Monoclinic InBN2 from first principles

This crystal was derived from AlBN2 (C2/m; itself made from BN by substitution) by replacing Al by In.

The geometry is from rev-vdW-DF2 (VASP, 520 eV cutoff) under symmetry constraints.

Computing times, on virtual CPUs of a shared server
Method | k-points | One run
rev-vdW-DF2 (VASP) | 13×7×13 | 5.3 min on 2 CPUs
One run is the wall time to compute the 8-atom cell from scratch, at fixed geometry with those k-points, plus any analysis of its bands, orbitals and charges, which differs between methods.

The cell's proportions changed by 24% as it relaxed. A machine-learned potential finds that this structure, once disturbed, distorts and gains at least 391 meV per atom.

The crystal is monoclinic (C2/m). Its primitive cell in extended XYZ format, in Å:
8
Lattice="0 2.7951 0 -1.5107 0 5.4077 6.1308 -1.3976 -0.7595" pbc="T T T"
B 3.36 1.398 3.74
B 1.26 0 0.908
N 2.948 0 4.323
N 0.43 0 2.054
N 4.19 1.398 2.594
N 1.672 1.398 0.325
In 0.375 1.398 3.639
In 4.245 0 1.009

In has 3 N at 2.10 to 2.11 Å; B has 3 N at 1.42 to 1.57 Å.

Band gap (eV): rev-vdW-DF2 gives 0.08
Formation energy (eV/atom): rev-vdW-DF2 gives −0.084
Volume per atom (Å³): rev-vdW-DF2 gives 11.18

The rev-vdW-DF2 gap is so narrow that the bands may be crossed or inverted.